Relaxed structures: Ta3Nb2Rh

Biaxial strain was applied to Ta3Nb2Rh in the (001) plane. Positive strain is tensile. The atoms and the rest of the lattice relaxed, so that the only stress is the imposed one.

Ta3Nb2Rh (P4/mmm), -1.5% biaxial strain in the (001) plane, relaxed in r2SCAN (VASP):
{"group": "P4/mmm", "cell": {"a": 3.218, "c": 9.872}, "sites": [["Nb", "2h", 0.5, 0.5, 0.1705], ["Rh", "1d", 0.5, 0.5, 0.5], ["Ta", "1a", 0, 0, 0], ["Ta", "2g", 0, 0, 0.3388]]}

Ta3Nb2Rh (P4/mmm), -1.5% biaxial strain in the (001) plane, relaxed in PBEsol (VASP):
{"group": "P4/mmm", "cell": {"a": 3.198, "c": 9.771}, "sites": [["Nb", "2h", 0.5, 0.5, 0.1704], ["Rh", "1d", 0.5, 0.5, 0.5], ["Ta", "1a", 0, 0, 0], ["Ta", "2g", 0, 0, 0.3388]]}

Ta3Nb2Rh (P4/mmm), -0.75% biaxial strain in the (001) plane, relaxed in r2SCAN (VASP):
{"group": "P4/mmm", "cell": {"a": 3.243, "c": 9.792}, "sites": [["Nb", "2h", 0.5, 0.5, 0.1706], ["Rh", "1d", 0.5, 0.5, 0.5], ["Ta", "1a", 0, 0, 0], ["Ta", "2g", 0, 0, 0.3388]]}

Ta3Nb2Rh (P4/mmm), -0.75% biaxial strain in the (001) plane, relaxed in PBEsol (VASP):
{"group": "P4/mmm", "cell": {"a": 3.222, "c": 9.689}, "sites": [["Nb", "2h", 0.5, 0.5, 0.1705], ["Rh", "1d", 0.5, 0.5, 0.5], ["Ta", "1a", 0, 0, 0], ["Ta", "2g", 0, 0, 0.3389]]}

Ta3Nb2Rh (P4/mmm), +0.75% biaxial strain in the (001) plane, relaxed in r2SCAN (VASP):
{"group": "P4/mmm", "cell": {"a": 3.292, "c": 9.64}, "sites": [["Nb", "2h", 0.5, 0.5, 0.1707], ["Rh", "1d", 0.5, 0.5, 0.5], ["Ta", "1a", 0, 0, 0], ["Ta", "2g", 0, 0, 0.3387]]}

Ta3Nb2Rh (P4/mmm), +0.75% biaxial strain in the (001) plane, relaxed in PBEsol (VASP):
{"group": "P4/mmm", "cell": {"a": 3.271, "c": 9.541}, "sites": [["Nb", "2h", 0.5, 0.5, 0.1706], ["Rh", "1d", 0.5, 0.5, 0.5], ["Ta", "1a", 0, 0, 0], ["Ta", "2g", 0, 0, 0.3391]]}

Ta3Nb2Rh (P4/mmm), +1.5% biaxial strain in the (001) plane, relaxed in r2SCAN (VASP):
{"group": "P4/mmm", "cell": {"a": 3.316, "c": 9.569}, "sites": [["Nb", "2h", 0.5, 0.5, 0.1706], ["Rh", "1d", 0.5, 0.5, 0.5], ["Ta", "1a", 0, 0, 0], ["Ta", "2g", 0, 0, 0.3387]]}

Ta3Nb2Rh (P4/mmm), +1.5% biaxial strain in the (001) plane, relaxed in PBEsol (VASP):
{"group": "P4/mmm", "cell": {"a": 3.295, "c": 9.474}, "sites": [["Nb", "2h", 0.5, 0.5, 0.1706], ["Rh", "1d", 0.5, 0.5, 0.5], ["Ta", "1a", 0, 0, 0], ["Ta", "2g", 0, 0, 0.3391]]}

Ta3Nb2Rh (P4/mmm), +1.5% biaxial strain in the (001) plane, other dimensions held, relaxed in r2SCAN (VASP):
{"group": "P4/mmm", "cell": {"a": 3.316, "c": 9.713}, "sites": [["Nb", "2h", 0.5, 0.5, 0.1708], ["Rh", "1d", 0.5, 0.5, 0.5], ["Ta", "1a", 0, 0, 0], ["Ta", "2g", 0, 0, 0.3387]]}

Ta3Nb2Rh (P4/mmm), +1.5% biaxial strain in the (001) plane, other dimensions held, relaxed in PBEsol (VASP):
{"group": "P4/mmm", "cell": {"a": 3.295, "c": 9.613}, "sites": [["Nb", "2h", 0.5, 0.5, 0.1707], ["Rh", "1d", 0.5, 0.5, 0.5], ["Ta", "1a", 0, 0, 0], ["Ta", "2g", 0, 0, 0.339]]}
